Relaxed structures: BaCu2Si

Films of BaCu2Si were cut with (10-10) or (11-20) faces. Each has the bulk's composition, and bare surfaces. Indices refer to the conventional cell of the ordered crystal (P63/mmc). The in-plane lattice was held at the bulk's, and all atoms relaxed.

The (10-10) surface of BaCu2Si (P63/mmc), 10.7 Å film, relaxed in r2SCAN:
24
Lattice="4.1688 0 0 0 11.2853 0 0 0 22.5479" pbc="T T F"
Ba 0 2.821 6.401
Cu 0 5.871 6.673
Cu 0 11.057 6.673
Si 2.084 0.241 7.632
Si 2.084 5.401 7.632
Ba 0 8.464 8.42
Cu 0 0.378 8.97
Cu 0 5.265 8.97
Cu 2.084 5.97 10.039
Cu 2.084 10.958 10.039
Ba 2.084 2.821 10.196
Si 0 0 11.274
Si 0 5.643 11.274
Ba 2.084 8.464 12.352
Cu 2.084 0.328 12.509
Cu 2.084 5.315 12.509
Cu 0 6.021 13.578
Cu 0 10.907 13.578
Ba 0 2.821 14.128
Si 2.084 5.884 14.915
Si 2.084 11.044 14.915
Cu 0 0.229 15.875
Cu 0 5.414 15.875
Ba 0 8.464 16.146

The (10-10) surface of BaCu2Si (P63/mmc), 10.7 Å film, relaxed in PBEsol:
24
Lattice="4.1343 0 0 0 11.133 0 0 0 22.5479" pbc="T T F"
Ba 0 2.783 6.467
Cu 0 5.8 6.693
Cu 0 10.899 6.693
Si 2.067 0.263 7.669
Si 2.067 5.303 7.669
Ba 0 8.35 8.501
Cu 0 0.409 8.982
Cu 0 5.158 8.982
Cu 2.067 5.914 10.049
Cu 2.067 10.785 10.049
Ba 2.067 2.783 10.188
Si 0 0 11.274
Si 0 5.567 11.274
Ba 2.067 8.35 12.36
Cu 2.067 0.348 12.499
Cu 2.067 5.219 12.499
Cu 0 5.975 13.566
Cu 0 10.724 13.566
Ba 0 2.783 14.047
Si 2.067 5.83 14.879
Si 2.067 10.87 14.879
Cu 0 0.234 15.855
Cu 0 5.333 15.855
Ba 0 8.35 16.08

The (11-20) surface of BaCu2Si (P63/mmc), 10.3 Å film, relaxed in r2SCAN:
40
Lattice="11.2853 0 0 0 7.2205 0 0 0 21.2687" pbc="T T F"
Ba 8.464 1.449 5.846
Ba 2.821 5.771 5.846
Si 0 3.61 6.538
Si 5.643 3.61 6.538
Cu 0.196 1.226 6.557
Cu 5.446 1.226 6.557
Cu 5.839 5.994 6.557
Cu 11.089 5.994 6.557
Ba 2.821 2.304 8.269
Ba 8.464 4.917 8.269
Si 0 0 8.569
Si 5.643 0 8.569
Cu 6.023 2.431 8.605
Cu 10.904 2.431 8.605
Cu 0.381 4.789 8.605
Cu 5.262 4.789 8.605
Cu 0.329 1.207 10.634
Cu 5.314 1.207 10.634
Ba 8.464 1.265 10.634
Si 0 3.61 10.634
Si 5.643 3.61 10.634
Ba 2.821 5.955 10.634
Cu 5.971 6.014 10.634
Cu 10.957 6.014 10.634
Si 0 0 12.7
Si 5.643 0 12.7
Cu 6.023 2.431 12.663
Cu 10.904 2.431 12.663
Cu 0.381 4.789 12.663
Cu 5.262 4.789 12.663
Ba 2.821 2.304 13
Ba 8.464 4.917 13
Cu 0.196 1.226 14.712
Cu 5.446 1.226 14.712
Si 0 3.61 14.731
Si 5.643 3.61 14.731
Cu 5.839 5.994 14.712
Cu 11.089 5.994 14.712
Ba 8.464 1.449 15.423
Ba 2.821 5.771 15.423

The (11-20) surface of BaCu2Si (P63/mmc), 10.3 Å film, relaxed in PBEsol:
40
Lattice="11.133 0 0 0 7.1608 0 0 0 21.2687" pbc="T T F"
Ba 8.35 1.376 5.983
Ba 2.783 5.785 5.983
Cu 0.236 1.217 6.568
Cu 5.33 1.217 6.568
Si 0 3.58 6.564
Si 5.567 3.58 6.564
Cu 5.803 5.944 6.568
Cu 10.897 5.944 6.568
Ba 2.783 2.313 8.332
Ba 8.35 4.848 8.332
Si 0 0 8.575
Si 5.567 0 8.575
Cu 5.971 2.406 8.614
Cu 10.729 2.406 8.614
Cu 0.404 4.755 8.614
Cu 5.162 4.755 8.614
Cu 0.344 1.198 10.634
Cu 5.223 1.198 10.634
Ba 8.35 1.235 10.634
Si 0 3.58 10.634
Si 5.567 3.58 10.634
Ba 2.783 5.926 10.634
Cu 5.91 5.963 10.634
Cu 10.79 5.963 10.634
Si 0 0 12.693
Si 5.567 0 12.693
Cu 5.971 2.406 12.655
Cu 10.729 2.406 12.655
Cu 0.404 4.755 12.655
Cu 5.162 4.755 12.655
Ba 2.783 2.313 12.937
Ba 8.35 4.848 12.937
Cu 0.236 1.217 14.7
Cu 5.33 1.217 14.7
Si 0 3.58 14.705
Si 5.567 3.58 14.705
Cu 5.803 5.944 14.7
Cu 10.897 5.944 14.7
Ba 8.35 1.376 15.286
Ba 2.783 5.785 15.286
